Ni2PdSn (P63/mmc)

Ni2PdSn was built from Ni2InSn (P63/mmc) by replacing In by Pd.

How was it computed?
The geometry is from r2SCAN (our DFT code, 500 eV cutoff) under symmetry constraints. Values from the hybrid HSE06 (our DFT code) and PBEsol (our DFT code) follow a separate relaxation.

Computing times, on virtual CPUs of a shared AMD EPYC server
Method | k-points | One run
r2SCAN (our DFT code) | 10×10×5 | 40 s on 1 CPU
PBEsol (our DFT code) | 10×10×5 | 22 s on 1 CPU
LAK (VASP) | 10×10×5 | not given
HSEsol (our DFT code) | 8×8×4 | 33 s on 6 CPUs
HSE06 (our DFT code) | 8×8×4 | 34 s on 6 CPUs
One run is the wall time to compute the 8-atom cell from scratch, at fixed geometry with those k-points, plus any analysis of its bands, orbitals and charges, which differs between methods.

A machine-learned potential finds that this structure, once disturbed, distorts and gains at least 31 meV per atom. The properties listed below are for a state with no moment on Ni. HSE06 tends to make a metal's bands too wide and its moments too large, so a GGA is often nearer to measurement. The density of states is a broadened average over interpolated bands, and can be 20% or more from the value at the Fermi level itself.

Where are the atoms?
data_Ni2PdSn
_symmetry_space_group_name_H-M 'P63/mmc'
_symmetry_Int_Tables_number 194
_cell_length_a 4.18
_cell_length_b 4.18
_cell_length_c 7.613
_cell_angle_alpha 90
_cell_angle_beta 90
_cell_angle_gamma 120
loop_
_atom_site_label
_atom_site_fract_x
_atom_site_fract_y
_atom_site_fract_z
Ni1 0.6667 0.3333 0.0941
Pd1 0.3333 0.6667 0.25
Sn1 0 0 0

What does the calculation predict?
Property | r2SCAN | HSE06 | PBEsol
Formation energy (eV/atom) | −0.103 | −0.183 | −0.173
Volume per atom (Å³) | 14.40 | 14.35 | 14.18
Bulk modulus (GPa) | n/a | n/a | 169
Density of states at E_F (states/eV per atom) | 0.62 | 0.40 | 0.66
Shear modulus (GPa) | n/a | n/a | 37
Debye temperature from elasticity (K) | n/a | n/a | 266

It has no band gap in r2SCAN. It has none in HSEsol or HSE06 either.

What is known of its stability?
At 0 K, PBEsol finds no imaginary vibration at the zone centre, though the machine-learned potential PET-OMat-S finds it unstable, with imaginary vibration in a supercell of 32 atoms (down to 25i cm⁻¹).